Hf2Zr2TiSe10 (Cm)

The starting structure is that of HfSe2 (P-3m1), with 2/5 of the Hf replaced by Zr and 1/5 of the Hf replaced by Ti in one ordered arrangement.

How was it computed?
We optimised the atoms and lattice with plane-wave HSE06+D3 in VASP, keeping the symmetry. We then ran r2SCAN (our DFT code) on the result. For comparison we relaxed it with r2SCAN+D3(BJ) (our DFT code) and rVV10 (our DFT code).

Computing times, on virtual CPUs of a shared AMD EPYC server
Method | k-points | One run
HSE06+D3 (VASP) | 3×2×3 | not given
rVV10 (our DFT code) | 8×4×8 | 2.2 min on 6 CPUs
r2SCAN+D3(BJ) (our DFT code) | 8×4×8 | 3 min on 8 CPUs
r2SCAN (our DFT code) | 8×4×8 | 6.3 min on 2 CPUs
One run is the wall time to compute the 15-atom cell from scratch, at fixed geometry with those k-points, plus any analysis of its bands, orbitals and charges, which differs between methods. Semilocal runs correct the energies, forces and stresses of HSE06+D3 (VASP) for a coarse k-mesh, and a single run's time leaves them out.

HSE06+D3 (VASP): In tests on layered crystals, this functional mostly had a layer's own lattice within 1%, but put the layers 2 to 3% too far apart. The HSE06+D3 k-mesh is coarse, which can put its gap about 0.1 eV off.

What does the calculation predict?
Method | Band gap (eV) | Formation energy (eV/atom) | Volume per atom (Å³)
HSE06+D3 | 0.78 | n/a | 25.06
r2SCAN+D3(BJ) | 0.37 | −1.503 | 24.71
r2SCAN | 0.36 | n/a | n/a
rVV10 | 0.07 | −1.244 | 25.26

In HSE06+D3 the valence edge is mainly Se p.

Where are the atoms?
Monoclinic, Cm (No. 8), with a = 22.981 Å, b = 3.719 Å, c = 9.010 Å, β = 102.5°
Ti 2a (0.8001, 0, 0.399)
Se 2a (0.2222, 0, 0.315), 2a (0.5842, 0, 0.082), 2a (0.8155, 0, 0.127), 2a (0.1837, 0, 0.880), 2a (0.4150, 0, 0.922), 2a (0.7856, 0, 0.672), 2a (0.0171, 0, 0.717), 2a (0.3782, 0, 0.482), 2a (0.6165, 0, 0.515), 2a (0.9820, 0, 0.287)
Zr 2a (0.9996, 0, 0.002), 2a (0.2011, 0, 0.594)
Hf 2a (0.6005, 0, 0.798), 2a (0.3987, 0, 0.206)